Computed properties of Li2IrCd (F-43m)

Li2IrCd was derived from Li2IrGa (F-43m) by replacing Ga by Cd.

PBEsol: plane-wave DFT (GPAW), gave the structure
PET-OMAD-S: machine-learned potential, relaxed for itself
optB86b-vdW: plane-wave DFT (VASP), relaxed for itself

Computing times, on virtual CPUs of a shared server
Method | k-points | One run
PBEsol (GPAW) | 11×11×11 | 33 s on 2 CPUs
optB86b-vdW (VASP) | 11×11×11 | not given
r2SCAN (GPAW) | 11×11×11 | 89 s on 2 CPUs
PET-OMAD-S | n/a | under 1 s on 1 CPU
One run is the wall time to compute the 4-atom cell from scratch, at fixed geometry with those k-points, plus any analysis of its bands, orbitals and charges, which differs between methods.

The density of states is a broadened average over interpolated bands, and can be 20% or more from the value at the Fermi level itself. The Fermi velocity is from interpolated bands, which at times puts it 10 to 20% too low.

data_Li2IrCd
_symmetry_space_group_name_H-M 'F-43m'
_symmetry_Int_Tables_number 216
_cell_length_a 6.227
_cell_length_b 6.227
_cell_length_c 6.227
_cell_angle_alpha 90
_cell_angle_beta 90
_cell_angle_gamma 90
loop_
_atom_site_label
_atom_site_fract_x
_atom_site_fract_y
_atom_site_fract_z
Li1 0 0 0.5
Li2 0.25 0.25 0.25
Cd1 0.25 0.25 0.75
Ir1 0 0 0

Formation energy (eV/atom): PBEsol gives −0.017, PET-OMAD-S gives −0.035, optB86b-vdW gives −0.053
Volume per atom (Å³): PBEsol gives 15.09, PET-OMAD-S gives 15.04, optB86b-vdW gives 15.52
Bulk modulus (GPa): PBEsol gives 85, PET-OMAD-S gives 87
Density of states at E_F (states/eV per atom): PBEsol gives 0.34, optB86b-vdW gives 0.35
Shear modulus (GPa): PBEsol gives 22, PET-OMAD-S gives 16
Highest phonon at Γ (cm⁻¹): PBEsol gives 385, PET-OMAD-S gives 373, optB86b-vdW gives 372
Mean Fermi velocity (10⁵ m/s): PBEsol gives 5.5, optB86b-vdW gives 5.3

It has no band gap in PBEsol, and the states at the Fermi level are mainly Ir d.

At 0 K, PBEsol finds no imaginary vibration at the zone centre.